Cubic AuAg2Sn from first principles

This crystal was derived from LiAg2Sn (Fm-3m) by replacing Li by Au.

We optimised the atoms and lattice with plane-wave PBEsol in GPAW, keeping the symmetry. For comparison we relaxed it with the machine-learned potential PET-MAD-S 1.6, SCAN (VASP) and PBE (VASP).

Computing times, on virtual CPUs of a shared server
Method | k-points | One run
PBEsol (GPAW) | 10×10×10 | 68 s on 2 CPUs
PBE (VASP) | 10×10×10 | not given
SCAN (VASP) | 10×10×10 | not given
PET-MAD-S 1.6 | n/a | under 1 s on 1 CPU
One run is the wall time to compute the 4-atom cell from scratch, at fixed geometry with those k-points, plus any analysis of its bands, orbitals and charges, which differs between methods.

A machine-learned potential finds that this structure, once disturbed, distorts and gains at least 47 meV per atom. The density of states is a broadened average over interpolated bands, and can be 20% or more from the value at the Fermi level itself. The Fermi velocity is from interpolated bands, which at times puts it 10 to 20% too low.

data_AuAg2Sn
_symmetry_space_group_name_H-M 'Fm-3m'
_symmetry_Int_Tables_number 225
_cell_length_a 6.662
_cell_length_b 6.662
_cell_length_c 6.662
_cell_angle_alpha 90
_cell_angle_beta 90
_cell_angle_gamma 90
loop_
_atom_site_label
_atom_site_fract_x
_atom_site_fract_y
_atom_site_fract_z
Au1 0 0 0
Ag1 0.25 0.25 0.25
Sn1 0 0 0.5

Property | PBEsol | PET-MAD-S 1.6 | SCAN | PBE
Formation energy (eV/atom) | −0.014 | 0.061 | 0.056 | 0.001
Volume per atom (Å³) | 18.48 | 19.20 | 18.79 | 19.65
Density of states at E_F (states/eV per atom) | 0.27 | n/a | 0.27 | 0.30
Highest phonon at Γ (cm⁻¹) | 130 | 123 | n/a | 116
Mean Fermi velocity (10⁵ m/s) | 11.1 | n/a | 11.9 | 10.8

It has no band gap in PBEsol.

At 0 K, PBEsol finds it unstable against strain.